Relaxed structures: SrSi2

Films of SrSi2 with (001) faces were cut to different thicknesses. Each has the bulk's composition, and bare surfaces. The in-plane lattice was held at the bulk's, and all atoms relaxed.

SrSi2 (P4132), relaxed in r2SCAN+D3(BJ):
{"group": "P4_132", "cell": {"a": 6.501}, "sites": [["Si", "8c", 0.0783, 0.0783, 0.0783], ["Sr", "4a", 0.125, 0.625, 0.875]]}

The (001) surface of SrSi2 (P4132), 4.9 Å film, relaxed in PBE:
9
Lattice="6.5582 0 0 0 6.5582 0 0 0 16.904" pbc="T T F"
Si 4.18 5.443 6.696
Sr 5.887 2.737 6.856
Si 2.715 3.698 7.297
Si 6.093 6.041 7.904
Sr 2.358 0.719 8.452
Si 1.122 4.453 9
Si 5.338 1.076 9.607
Sr 4.377 4.247 10.048
Si 0.524 2.54 10.208

The (001) surface of SrSi2 (P4132), 4.9 Å film, relaxed in r2SCAN+D3(BJ):
9
Lattice="6.5016 0 0 0 6.5016 0 0 0 16.904" pbc="T T F"
Si 4.156 5.418 6.681
Sr 5.811 2.685 6.829
Si 2.704 3.688 7.29
Si 6.02 5.983 7.943
Sr 2.348 0.722 8.452
Si 1.107 4.395 8.961
Si 5.313 1.078 9.614
Sr 4.311 4.186 10.075
Si 0.542 2.531 10.223

The (001) surface of SrSi2 (P4132), 6.6 Å film, relaxed in r2SCAN:
12
Lattice="6.5389 0 0 0 6.5389 0 0 0 18.5446" pbc="T T F"
Si 4.23 5.48 6.676
Sr 5.693 2.569 6.772
Si 2.772 3.726 7.225
Si 6.038 5.981 8.067
Sr 2.345 0.819 8.443
Si 1.103 4.312 8.812
Si 5.436 1.043 9.733
Sr 4.194 4.088 10.102
Si 0.501 2.711 10.478
Si 3.767 0.456 11.32
Sr 0.846 5.839 11.773
Si 2.309 2.21 11.869

The (001) surface of SrSi2 (P4132), 6.6 Å film, relaxed in PBE:
12
Lattice="6.5582 0 0 0 6.5582 0 0 0 18.5446" pbc="T T F"
Si 4.226 5.503 6.672
Sr 5.715 2.597 6.791
Si 2.781 3.717 7.214
Si 6.068 5.988 8.046
Sr 2.346 0.829 8.45
Si 1.118 4.32 8.827
Si 5.44 1.041 9.718
Sr 4.212 4.108 10.095
Si 0.49 2.709 10.498
Si 3.777 0.438 11.33
Sr 0.843 5.876 11.754
Si 2.332 2.224 11.873

The (001) surface of SrSi2 (P4132), 6.6 Å film, relaxed in r2SCAN+D3(BJ):
12
Lattice="6.5016 0 0 0 6.5016 0 0 0 18.5446" pbc="T T F"
Si 4.197 5.443 6.662
Sr 5.677 2.555 6.761
Si 2.734 3.697 7.205
Si 5.994 5.949 8.06
Sr 2.336 0.813 8.458
Si 1.099 4.298 8.822
Si 5.403 1.047 9.723
Sr 4.165 4.064 10.087
Si 0.507 2.699 10.485
Si 3.767 0.446 11.34
Sr 0.824 5.806 11.783
Si 2.304 2.192 11.882

The (001) surface of SrSi2 (P4132), 8.2 Å film, relaxed in r2SCAN:
15
Lattice="6.5389 0 0 0 6.5389 0 0 0 20.1852" pbc="T T F"
Si 4.346 5.098 6.646
Sr 5.991 2.568 6.839
Si 2.534 3.76 7.157
Si 5.945 6.101 8.081
Sr 2.482 0.655 8.298
Si 1.046 4.498 8.897
Si 5.396 1.161 9.772
Sr 4.078 4.096 10.093
Si 0.474 2.778 10.413
Si 3.676 0.588 11.288
Sr 0.98 5.691 11.887
Si 2.073 2.229 12.104
Si 4.413 5.64 13.029
Sr 5.606 2.183 13.346
Si 3.076 3.828 13.539

The (001) surface of SrSi2 (P4132), 8.2 Å film, relaxed in PBE:
15
Lattice="6.5582 0 0 0 6.5582 0 0 0 20.1852" pbc="T T F"
Si 4.339 5.126 6.614
Sr 6.006 2.6 6.863
Si 2.543 3.747 7.164
Si 5.964 6.114 8.052
Sr 2.492 0.65 8.28
Si 1.055 4.518 8.906
Si 5.419 1.154 9.767
Sr 4.093 4.105 10.093
Si 0.485 2.779 10.418
Si 3.679 0.584 11.279
Sr 0.989 5.706 11.905
Si 2.084 2.234 12.133
Si 4.45 5.655 13.021
Sr 5.598 2.192 13.323
Si 3.071 3.859 13.572

The (001) surface of SrSi2 (P4132), 8.2 Å film, relaxed in r2SCAN+D3(BJ):
15
Lattice="6.5016 0 0 0 6.5016 0 0 0 20.1852" pbc="T T F"
Si 4.313 5.111 6.624
Sr 5.926 2.554 6.825
Si 2.539 3.727 7.157
Si 5.918 6.054 8.078
Sr 2.459 0.665 8.309
Si 1.053 4.455 8.893
Si 5.375 1.143 9.766
Sr 4.058 4.069 10.093
Si 0.483 2.752 10.419
Si 3.672 0.573 11.293
Sr 0.961 5.668 11.876
Si 2.073 2.209 12.107
Si 4.4 5.588 13.028
Sr 5.573 2.201 13.36
Si 3.016 3.814 13.561

The (001) surface of SrSi2 (P4132), 9.8 Å film, relaxed in r2SCAN (doubtful):
18
Lattice="6.5389 0 0 0 6.5389 0 0 0 21.8258" pbc="T T F"
Si 4.286 5.322 6.642
Sr 5.793 2.55 6.805
Si 2.703 3.67 7.181
Si 6.029 5.997 8.061
Sr 2.44 0.703 8.379
Si 1.14 4.355 8.844
Si 5.443 1.06 9.774
Sr 4.161 4.1 10.043
Si 0.503 2.705 10.431
Si 3.772 0.564 11.395
Sr 0.892 5.708 11.783
Si 2.174 2.209 12.052
Si 4.41 5.454 12.981
Sr 5.709 2.566 13.447
Si 2.76 3.811 13.765
Si 5.973 6.138 14.645
Sr 2.523 0.719 15.021
Si 1.016 4.487 15.184

The (001) surface of SrSi2 (P4132), 9.8 Å film, relaxed in PBE:
18
Lattice="6.5582 0 0 0 6.5582 0 0 0 21.8258" pbc="T T F"
Si 4.279 5.335 6.616
Sr 5.821 2.579 6.822
Si 2.705 3.656 7.166
Si 6.047 6.007 8.027
Sr 2.447 0.701 8.373
Si 1.155 4.374 8.85
Si 5.461 1.054 9.761
Sr 4.176 4.115 10.036
Si 0.502 2.71 10.433
Si 3.781 0.569 11.393
Sr 0.897 5.722 11.79
Si 2.182 2.225 12.065
Si 4.434 5.463 12.976
Sr 5.726 2.578 13.453
Si 2.768 3.83 13.798
Si 5.985 6.181 14.66
Sr 2.542 0.7 15.004
Si 1 4.502 15.21

The (001) surface of SrSi2 (P4132), 9.8 Å film, relaxed in r2SCAN+D3(BJ):
18
Lattice="6.5016 0 0 0 6.5016 0 0 0 21.8258" pbc="T T F"
Si 4.252 5.329 6.637
Sr 5.747 2.531 6.8
Si 2.698 3.653 7.183
Si 5.999 5.959 8.064
Sr 2.417 0.718 8.4
Si 1.141 4.326 8.846
Si 5.416 1.053 9.773
Sr 4.14 4.08 10.046
Si 0.502 2.691 10.436
Si 3.753 0.559 11.39
Sr 0.889 5.673 11.78
Si 2.165 2.198 12.053
Si 4.392 5.427 12.98
Sr 5.668 2.533 13.426
Si 2.748 3.793 13.762
Si 5.949 6.099 14.642
Sr 2.496 0.719 15.026
Si 1.001 4.423 15.188
